Relaxed structures: TiTaIrNi5

Biaxial strain was applied to TiTaIrNi5 in the (010) plane. Positive strain is tensile. Indices refer to the conventional cell of the ordered crystal (Pmm2). On the tetragonal axes of the simpler crystal in which Ni and Ir aren't told apart, (010) is of the type {100}. The atoms and the rest of the lattice relaxed, so that the only stress is the imposed one.

TiTaIrNi5 (Pmm2), relaxed in HSE12:
{"group": "Pmm2", "cell": {"a": 3.63, "b": 3.707, "c": 7.205}, "sites": [["Ir", "1c", 0.5, 0, 0.2469], ["Ni", "1b", 0, 0.5, 0.2481], ["Ni", "1b", 0, 0.5, 0.7511], ["Ni", "1c", 0.5, 0, 0.753], ["Ni", "1d", 0.5, 0.5, 0.5056], ["Ni", "1d", 0.5, 0.5, 0.9932], ["Ta", "1a", 0, 0, 0.5035], ["Ti", "1a", 0, 0, 0.9987]]}

TiTaIrNi5 (Pmm2), -0.5% biaxial strain in the (010) plane, relaxed in r2SCAN:
{"group": "Pmm2", "cell": {"a": 3.631, "b": 3.73, "c": 7.206}, "sites": [["Ir", "1c", 0.5, 0, 0.2463], ["Ni", "1b", 0, 0.5, 0.2482], ["Ni", "1b", 0, 0.5, 0.7516], ["Ni", "1c", 0.5, 0, 0.7532], ["Ni", "1d", 0.5, 0.5, 0.5065], ["Ni", "1d", 0.5, 0.5, 0.9931], ["Ta", "1a", 0, 0, 0.5046], ["Ti", "1a", 0, 0, 0.9965]]}

TiTaIrNi5 (Pmm2), -0.5% biaxial strain in the (010) plane, relaxed in PBEsol:
{"group": "Pmm2", "cell": {"a": 3.619, "b": 3.713, "c": 7.184}, "sites": [["Ir", "1c", 0.5, 0, 0.2459], ["Ni", "1b", 0, 0.5, 0.248], ["Ni", "1b", 0, 0.5, 0.7518], ["Ni", "1c", 0.5, 0, 0.7535], ["Ni", "1d", 0.5, 0.5, 0.5063], ["Ni", "1d", 0.5, 0.5, 0.9933], ["Ta", "1a", 0, 0, 0.5047], ["Ti", "1a", 0, 0, 0.9965]]}

TiTaIrNi5 (Pmm2), -0.5% biaxial strain in the (010) plane, relaxed in HSE06:
{"group": "Pmm2", "cell": {"a": 3.619, "b": 3.731, "c": 7.186}, "sites": [["Ir", "1c", 0.5, 0, 0.2466], ["Ni", "1b", 0, 0.5, 0.2482], ["Ni", "1b", 0, 0.5, 0.7511], ["Ni", "1c", 0.5, 0, 0.7532], ["Ni", "1d", 0.5, 0.5, 0.5055], ["Ni", "1d", 0.5, 0.5, 0.9935], ["Ta", "1a", 0, 0, 0.5039], ["Ti", "1a", 0, 0, 0.9979]]}

TiTaIrNi5 (Pmm2), -0.5% biaxial strain in the (010) plane, relaxed in HSE12:
{"group": "Pmm2", "cell": {"a": 3.612, "b": 3.725, "c": 7.169}, "sites": [["Ir", "1c", 0.5, 0, 0.2466], ["Ni", "1b", 0, 0.5, 0.2481], ["Ni", "1b", 0, 0.5, 0.7511], ["Ni", "1c", 0.5, 0, 0.7533], ["Ni", "1d", 0.5, 0.5, 0.5054], ["Ni", "1d", 0.5, 0.5, 0.9933], ["Ta", "1a", 0, 0, 0.504], ["Ti", "1a", 0, 0, 0.9982]]}

TiTaIrNi5 (Pmm2), -1% biaxial strain in the (010) plane, relaxed in r2SCAN:
{"group": "Pmm2", "cell": {"a": 3.613, "b": 3.747, "c": 7.17}, "sites": [["Ir", "1c", 0.5, 0, 0.246], ["Ni", "1b", 0, 0.5, 0.2483], ["Ni", "1b", 0, 0.5, 0.7516], ["Ni", "1c", 0.5, 0, 0.7536], ["Ni", "1d", 0.5, 0.5, 0.5064], ["Ni", "1d", 0.5, 0.5, 0.9932], ["Ta", "1a", 0, 0, 0.505], ["Ti", "1a", 0, 0, 0.9961]]}

TiTaIrNi5 (Pmm2), -1% biaxial strain in the (010) plane, relaxed in PBEsol:
{"group": "Pmm2", "cell": {"a": 3.601, "b": 3.73, "c": 7.148}, "sites": [["Ir", "1c", 0.5, 0, 0.2456], ["Ni", "1b", 0, 0.5, 0.2481], ["Ni", "1b", 0, 0.5, 0.7518], ["Ni", "1c", 0.5, 0, 0.7538], ["Ni", "1d", 0.5, 0.5, 0.5061], ["Ni", "1d", 0.5, 0.5, 0.9933], ["Ta", "1a", 0, 0, 0.5051], ["Ti", "1a", 0, 0, 0.9961]]}

TiTaIrNi5 (Pmm2), -1% biaxial strain in the (010) plane, relaxed in HSE06:
{"group": "Pmm2", "cell": {"a": 3.601, "b": 3.748, "c": 7.15}, "sites": [["Ir", "1c", 0.5, 0, 0.2463], ["Ni", "1b", 0, 0.5, 0.2483], ["Ni", "1b", 0, 0.5, 0.7512], ["Ni", "1c", 0.5, 0, 0.7536], ["Ni", "1d", 0.5, 0.5, 0.5054], ["Ni", "1d", 0.5, 0.5, 0.9935], ["Ta", "1a", 0, 0, 0.5044], ["Ti", "1a", 0, 0, 0.9974]]}

TiTaIrNi5 (Pmm2), -1% biaxial strain in the (010) plane, relaxed in HSE12:
{"group": "Pmm2", "cell": {"a": 3.593, "b": 3.742, "c": 7.133}, "sites": [["Ir", "1c", 0.5, 0, 0.2463], ["Ni", "1b", 0, 0.5, 0.2481], ["Ni", "1b", 0, 0.5, 0.7512], ["Ni", "1c", 0.5, 0, 0.7536], ["Ni", "1d", 0.5, 0.5, 0.5053], ["Ni", "1d", 0.5, 0.5, 0.9934], ["Ta", "1a", 0, 0, 0.5044], ["Ti", "1a", 0, 0, 0.9976]]}

TiTaIrNi5 (Pmm2), -1.5% biaxial strain in the (010) plane, relaxed in r2SCAN:
{"group": "Pmm2", "cell": {"a": 3.594, "b": 3.765, "c": 7.134}, "sites": [["Ir", "1c", 0.5, 0, 0.2457], ["Ni", "1b", 0, 0.5, 0.2483], ["Ni", "1b", 0, 0.5, 0.7517], ["Ni", "1c", 0.5, 0, 0.7539], ["Ni", "1d", 0.5, 0.5, 0.5062], ["Ni", "1d", 0.5, 0.5, 0.9933], ["Ta", "1a", 0, 0, 0.5054], ["Ti", "1a", 0, 0, 0.9956]]}

TiTaIrNi5 (Pmm2), -1.5% biaxial strain in the (010) plane, relaxed in PBEsol:
{"group": "Pmm2", "cell": {"a": 3.583, "b": 3.748, "c": 7.112}, "sites": [["Ir", "1c", 0.5, 0, 0.2454], ["Ni", "1b", 0, 0.5, 0.2481], ["Ni", "1b", 0, 0.5, 0.7518], ["Ni", "1c", 0.5, 0, 0.7542], ["Ni", "1d", 0.5, 0.5, 0.506], ["Ni", "1d", 0.5, 0.5, 0.9934], ["Ta", "1a", 0, 0, 0.5055], ["Ti", "1a", 0, 0, 0.9956]]}

TiTaIrNi5 (Pmm2), -1.5% biaxial strain in the (010) plane, relaxed in HSE06:
{"group": "Pmm2", "cell": {"a": 3.583, "b": 3.765, "c": 7.114}, "sites": [["Ir", "1c", 0.5, 0, 0.246], ["Ni", "1b", 0, 0.5, 0.2483], ["Ni", "1b", 0, 0.5, 0.7512], ["Ni", "1c", 0.5, 0, 0.7539], ["Ni", "1d", 0.5, 0.5, 0.5052], ["Ni", "1d", 0.5, 0.5, 0.9936], ["Ta", "1a", 0, 0, 0.5049], ["Ti", "1a", 0, 0, 0.9969]]}

TiTaIrNi5 (Pmm2), -1.5% biaxial strain in the (010) plane, relaxed in HSE12:
{"group": "Pmm2", "cell": {"a": 3.575, "b": 3.759, "c": 7.097}, "sites": [["Ir", "1c", 0.5, 0, 0.246], ["Ni", "1b", 0, 0.5, 0.2482], ["Ni", "1b", 0, 0.5, 0.7512], ["Ni", "1c", 0.5, 0, 0.754], ["Ni", "1d", 0.5, 0.5, 0.5052], ["Ni", "1d", 0.5, 0.5, 0.9935], ["Ta", "1a", 0, 0, 0.5049], ["Ti", "1a", 0, 0, 0.9971]]}

TiTaIrNi5 (Pmm2), -1.5% biaxial strain in the (010) plane, other dimensions held, relaxed in r2SCAN:
{"group": "Pmm2", "cell": {"a": 3.594, "b": 3.712, "c": 7.134}, "sites": [["Ir", "1c", 0.5, 0, 0.2457], ["Ni", "1b", 0, 0.5, 0.2478], ["Ni", "1b", 0, 0.5, 0.752], ["Ni", "1c", 0.5, 0, 0.7538], ["Ni", "1d", 0.5, 0.5, 0.5068], ["Ni", "1d", 0.5, 0.5, 0.9928], ["Ta", "1a", 0, 0, 0.5053], ["Ti", "1a", 0, 0, 0.9957]]}

TiTaIrNi5 (Pmm2), -1.5% biaxial strain in the (010) plane, other dimensions held, relaxed in PBEsol:
{"group": "Pmm2", "cell": {"a": 3.583, "b": 3.695, "c": 7.112}, "sites": [["Ir", "1c", 0.5, 0, 0.2454], ["Ni", "1b", 0, 0.5, 0.2476], ["Ni", "1b", 0, 0.5, 0.7523], ["Ni", "1c", 0.5, 0, 0.7541], ["Ni", "1d", 0.5, 0.5, 0.5066], ["Ni", "1d", 0.5, 0.5, 0.9929], ["Ta", "1a", 0, 0, 0.5054], ["Ti", "1a", 0, 0, 0.9957]]}

TiTaIrNi5 (Pmm2), -1.5% biaxial strain in the (010) plane, other dimensions held, relaxed in HSE06:
{"group": "Pmm2", "cell": {"a": 3.583, "b": 3.714, "c": 7.114}, "sites": [["Ir", "1c", 0.5, 0, 0.246], ["Ni", "1b", 0, 0.5, 0.2479], ["Ni", "1b", 0, 0.5, 0.7516], ["Ni", "1c", 0.5, 0, 0.7538], ["Ni", "1d", 0.5, 0.5, 0.5058], ["Ni", "1d", 0.5, 0.5, 0.9931], ["Ta", "1a", 0, 0, 0.5048], ["Ti", "1a", 0, 0, 0.9969]]}

TiTaIrNi5 (Pmm2), -1.5% biaxial strain in the (010) plane, other dimensions held, relaxed in HSE12:
{"group": "Pmm2", "cell": {"a": 3.575, "b": 3.707, "c": 7.097}, "sites": [["Ir", "1c", 0.5, 0, 0.246], ["Ni", "1b", 0, 0.5, 0.2478], ["Ni", "1b", 0, 0.5, 0.7516], ["Ni", "1c", 0.5, 0, 0.7539], ["Ni", "1d", 0.5, 0.5, 0.5058], ["Ni", "1d", 0.5, 0.5, 0.993], ["Ta", "1a", 0, 0, 0.5048], ["Ti", "1a", 0, 0, 0.9971]]}
